Relaxed structures: CaLa9Y2

One point defect at a time was put into CaLa9Y2: Y vacancy; Ca-on-La antisite (site 1 of 4); La vacancy (site 4 of 4). The perfect cell has 24 atoms. Its lattice was held, and the atoms relaxed.

CaLa9Y2 (P4/mmm), relaxed in r2SCAN:
{"group": "P4/mmm", "cell": {"a": 5.281, "c": 15.908}, "sites": [["Ca", "1a", 0, 0, 0], ["La", "1c", 0.5, 0.5, 0], ["La", "2e", 0, 0.5, 0.5], ["La", "2h", 0.5, 0.5, 0.335], ["La", "4i", 0, 0.5, 0.1735], ["Y", "2g", 0, 0, 0.3346]]}

CaLa9Y2 (P4/mmm), relaxed in PBEsol:
{"group": "P4/mmm", "cell": {"a": 5.139, "c": 15.427}, "sites": [["Ca", "1a", 0, 0, 0], ["La", "1c", 0.5, 0.5, 0], ["La", "2e", 0, 0.5, 0.5], ["La", "2h", 0.5, 0.5, 0.335], ["La", "4i", 0, 0.5, 0.1724], ["Y", "2g", 0, 0, 0.3343]]}

A neutral Y vacancy in CaLa9Y2 (P4/mmm), 24-atom cell, relaxed in r2SCAN:
23
Lattice="-5.2811 5.2811 0 -5.2811 -5.2811 0 5.2811 0 15.9082" pbc="T T T"
Ca -0.031 -0.014 0.071
La -2.746 -2.767 0.238
La -7.981 -2.486 0.158
La -2.702 -0.01 2.388
La -5.469 -2.299 2.783
La -5.317 2.312 2.753
La -8.606 0.046 3.641
La -2.107 -2.055 5.2
Y -5.253 -0.001 5.45
La -2.173 2.005 5.385
La -2.825 5.078 7.598
La -4.871 -2.747 7.693
La -0.068 -2.519 7.783
La -2.619 0.163 8.308
Y -5.411 -0.023 10.39
La -2.644 -2.765 10.483
La -2.624 2.709 10.529
Y 0.132 -0.003 10.6
La -2.707 -0.281 12.901
La 0.282 -2.762 13.137
La -0.332 2.692 13.132
La 2.678 0.348 13.249
Ca -0.058 0.009 15.738

A neutral Y vacancy in CaLa9Y2 (P4/mmm), 24-atom cell, relaxed in PBEsol:
23
Lattice="-5.1394 5.1394 0 -5.1394 -5.1394 0 5.1394 0 15.4273" pbc="T T T"
La -2.622 -2.655 0.116
La -7.743 -2.492 0.073
Ca -0.018 0.002 0.054
La -2.633 0.014 2.47
La -5.169 2.353 2.599
La -5.197 -2.375 2.691
La -8.19 0.03 3.283
La -2.101 -2.043 5.131
Y -5.098 0.011 5.185
La -2.308 2.176 5.16
La -5.022 -2.693 7.51
La -7.758 -0.005 7.462
La -5.077 2.608 7.673
La -2.651 -0.001 7.883
La -2.562 -2.655 10.218
Y -5.213 -0.044 10.169
La -2.54 2.629 10.188
Y 0.048 0.005 10.256
La -2.594 -0.017 12.639
La -0.009 -2.641 12.714
La 2.54 -0.013 12.845
La -0.044 2.604 12.779
Ca -0.068 -0.022 15.381

A neutral Ca-on-La antisite (site 1 of 4) in CaLa9Y2 (P4/mmm), 24-atom cell, relaxed in r2SCAN:
{"group": "I4/mmm", "cell": {"a": 7.469, "c": 31.816}, "sites": [["Ca", "2a", 0, 0, 0], ["Ca", "4c", 0, 0.5, 0], ["La", "2b", 0, 0, 0.5], ["La", "4e", 0, 0, 0.1667], ["La", "4e", 0, 0, 0.3291], ["La", "8f", 0.25, 0.25, 0.25], ["La", "16m", 0.2418, 0.2418, 0.4121], ["Y", "8g", 0, 0.5, 0.1676]]}

A neutral Ca-on-La antisite (site 1 of 4) in CaLa9Y2 (P4/mmm), 24-atom cell, relaxed in PBEsol:
{"group": "I4/mmm", "cell": {"a": 7.268, "c": 30.855}, "sites": [["Ca", "2a", 0, 0, 0], ["Ca", "4c", 0, 0.5, 0], ["La", "2b", 0, 0, 0.5], ["La", "4e", 0, 0, 0.1671], ["La", "4e", 0, 0, 0.3299], ["La", "8f", 0.25, 0.25, 0.25], ["La", "16m", 0.2435, 0.2435, 0.4123], ["Y", "8g", 0, 0.5, 0.1675]]}

A neutral La vacancy (site 4 of 4) in CaLa9Y2 (P4/mmm), 24-atom cell, relaxed in r2SCAN:
23
Lattice="-5.2811 5.2811 0 -5.2811 -5.2811 0 5.2811 0 15.9082" pbc="T T T"
Ca -5.281 -4.709 0.321
Ca -5.281 -0.572 0.321
La -7.922 0 2.804
La -2.641 0 2.804
La -5.281 2.641 2.853
La -3.149 -2.641 4.944
La -2.132 2.641 4.944
Y 0 -0.425 5.409
Y -5.281 0.425 5.409
La -5.281 -2.641 7.846
La -7.922 0 7.812
La -2.641 0 7.812
La 0 -2.641 8.131
Y -5.281 -0.13 10.534
Y 0 0.13 10.534
La -2.43 -2.641 10.617
La -2.851 2.641 10.617
La 0 2.641 12.983
La 0 -2.641 13.087
La -2.641 0 13.311
La 2.641 0 13.311
La -2.008 2.641 15.879
La 2.008 2.641 15.879

A neutral La vacancy (site 4 of 4) in CaLa9Y2 (P4/mmm), 24-atom cell, relaxed in PBEsol:
23
Lattice="-5.1394 5.1394 0 -5.1394 -5.1394 0 5.1394 0 15.4273" pbc="T T T"
Ca -5.139 -4.641 0.256
Ca -5.139 -0.498 0.256
La -7.709 0 2.715
La -2.57 0 2.715
La -5.139 2.57 2.726
La -2.911 -2.57 4.939
La -2.229 2.57 4.939
Y 0 -0.279 5.205
Y -5.139 0.279 5.205
La -7.709 0 7.637
La -2.57 0 7.637
La -5.139 -2.57 7.657
La 0 -2.57 7.742
La -2.433 -2.57 10.217
Y -5.139 -0.106 10.242
Y 0 0.106 10.242
La -2.706 2.57 10.217
La 0 -2.57 12.673
La 0 2.57 12.719
La -2.57 0 12.866
La 2.57 0 12.866
La -2.027 2.57 15.403
La 2.027 2.57 15.403
